Relaxed structures: SrAg2Se2

In SrAg2Se2, every Sr atom was replaced by Ca or Pb. Each began in the structure of SrAg2Se2, and the atoms and the lattice relaxed within its symmetry.

SrAg2Se2 (I4/mmm), relaxed in PBEsol (VASP):
{"group": "I4/mmm", "cell": {"a": 4.027, "c": 13.923}, "sites": [["Ag", "4d", 0, 0.5, 0.25], ["Se", "4e", 0, 0, 0.3843], ["Sr", "2a", 0, 0, 0]]}

SrAg2Se2 (I4/mmm), relaxed in r2SCAN (VASP):
{"group": "I4/mmm", "cell": {"a": 4.065, "c": 14.297}, "sites": [["Ag", "4d", 0, 0.5, 0.25], ["Se", "4e", 0, 0, 0.3836], ["Sr", "2a", 0, 0, 0]]}

SrAg2Se2 (I4/mmm), relaxed in LDA (GPAW):
{"group": "I4/mmm", "cell": {"a": 3.97, "c": 13.797}, "sites": [["Ag", "4d", 0, 0.5, 0.25], ["Se", "4e", 0, 0, 0.385], ["Sr", "2a", 0, 0, 0]]}

SrAg2Se2 (I4/mmm), relaxed in MS0 (VASP):
{"group": "I4/mmm", "cell": {"a": 4.062, "c": 14.168}, "sites": [["Ag", "4d", 0, 0.5, 0.25], ["Se", "4e", 0, 0, 0.3834], ["Sr", "2a", 0, 0, 0]]}

SrAg2Se2 (I4/mmm), relaxed in MS2 (GPAW):
{"group": "I4/mmm", "cell": {"a": 4.033, "c": 14.147}, "sites": [["Ag", "4d", 0, 0.5, 0.25], ["Se", "4e", 0, 0, 0.3844], ["Sr", "2a", 0, 0, 0]]}

CaAg2Se2 (I4/mmm), unstable to distortion according to a learned potential, relaxed in PBEsol (VASP):
{"group": "I4/mmm", "cell": {"a": 3.916, "c": 13.996}, "sites": [["Ag", "4d", 0, 0.5, 0.25], ["Ca", "2a", 0, 0, 0], ["Se", "4e", 0, 0, 0.3891]]}

CaAg2Se2 (I4/mmm), unstable to distortion according to a learned potential, relaxed in r2SCAN (VASP):
{"group": "I4/mmm", "cell": {"a": 3.952, "c": 14.331}, "sites": [["Ag", "4d", 0, 0.5, 0.25], ["Ca", "2a", 0, 0, 0], ["Se", "4e", 0, 0, 0.3884]]}

CaAg2Se2 (I4/mmm), unstable to distortion according to a learned potential, relaxed in MS0 (VASP):
{"group": "I4/mmm", "cell": {"a": 3.944, "c": 14.204}, "sites": [["Ag", "4d", 0, 0.5, 0.25], ["Ca", "2a", 0, 0, 0], ["Se", "4e", 0, 0, 0.3888]]}

CaAg2Se2 (I4/mmm), unstable to distortion according to a learned potential, relaxed in MS2 (GPAW):
{"group": "I4/mmm", "cell": {"a": 3.92, "c": 14.191}, "sites": [["Ag", "4d", 0, 0.5, 0.25], ["Ca", "2a", 0, 0, 0], ["Se", "4e", 0, 0, 0.3893]]}

PbAg2Se2 (I4/mmm), unstable to distortion according to a learned potential, relaxed in PBEsol (VASP):
{"group": "I4/mmm", "cell": {"a": 3.95, "c": 14.234}, "sites": [["Ag", "4d", 0, 0.5, 0.25], ["Pb", "2a", 0, 0, 0], ["Se", "4e", 0, 0, 0.3847]]}

PbAg2Se2 (I4/mmm), unstable to distortion according to a learned potential, relaxed in r2SCAN (VASP):
{"group": "I4/mmm", "cell": {"a": 4.002, "c": 14.518}, "sites": [["Ag", "4d", 0, 0.5, 0.25], ["Pb", "2a", 0, 0, 0], ["Se", "4e", 0, 0, 0.3838]]}

PbAg2Se2 (I4/mmm), unstable to distortion according to a learned potential, relaxed in LDA (GPAW):
{"group": "I4/mmm", "cell": {"a": 3.893, "c": 14.142}, "sites": [["Ag", "4d", 0, 0.5, 0.25], ["Pb", "2a", 0, 0, 0], ["Se", "4e", 0, 0, 0.3851]]}

PbAg2Se2 (I4/mmm), unstable to distortion according to a learned potential, relaxed in MS0 (VASP):
{"group": "I4/mmm", "cell": {"a": 3.977, "c": 14.426}, "sites": [["Ag", "4d", 0, 0.5, 0.25], ["Pb", "2a", 0, 0, 0], ["Se", "4e", 0, 0, 0.3837]]}

PbAg2Se2 (I4/mmm), unstable to distortion according to a learned potential, relaxed in MS2 (GPAW):
{"group": "I4/mmm", "cell": {"a": 3.949, "c": 14.368}, "sites": [["Ag", "4d", 0, 0.5, 0.25], ["Pb", "2a", 0, 0, 0], ["Se", "4e", 0, 0, 0.385]]}

CaAg2Se2 (I4/mmm), held on the lattice of SrAg2Se2, relaxed in HSE06 (VASP):
{"group": "I4/mmm", "cell": {"a": 4.092, "c": 14.18}, "sites": [["Ag", "4d", 0, 0.5, 0.25], ["Ca", "2a", 0, 0, 0], ["Se", "4e", 0, 0, 0.3855]]}

CaAg2Se2 (I4/mmm), held on the lattice of SrAg2Se2, relaxed in PBEsol (VASP):
{"group": "I4/mmm", "cell": {"a": 4.027, "c": 13.923}, "sites": [["Ag", "4d", 0, 0.5, 0.25], ["Ca", "2a", 0, 0, 0], ["Se", "4e", 0, 0, 0.3869]]}

CaAg2Se2 (I4/mmm), held on the lattice of SrAg2Se2, relaxed in r2SCAN (VASP):
{"group": "I4/mmm", "cell": {"a": 4.065, "c": 14.297}, "sites": [["Ag", "4d", 0, 0.5, 0.25], ["Ca", "2a", 0, 0, 0], ["Se", "4e", 0, 0, 0.3863]]}

CaAg2Se2 (I4/mmm), held on the lattice of SrAg2Se2, relaxed in MS0 (VASP):
{"group": "I4/mmm", "cell": {"a": 4.062, "c": 14.168}, "sites": [["Ag", "4d", 0, 0.5, 0.25], ["Ca", "2a", 0, 0, 0], ["Se", "4e", 0, 0, 0.3865]]}

CaAg2Se2 (I4/mmm), held on the lattice of SrAg2Se2, relaxed in MS2 (GPAW):
{"group": "I4/mmm", "cell": {"a": 4.033, "c": 14.147}, "sites": [["Ag", "4d", 0, 0.5, 0.25], ["Ca", "2a", 0, 0, 0], ["Se", "4e", 0, 0, 0.3872]]}
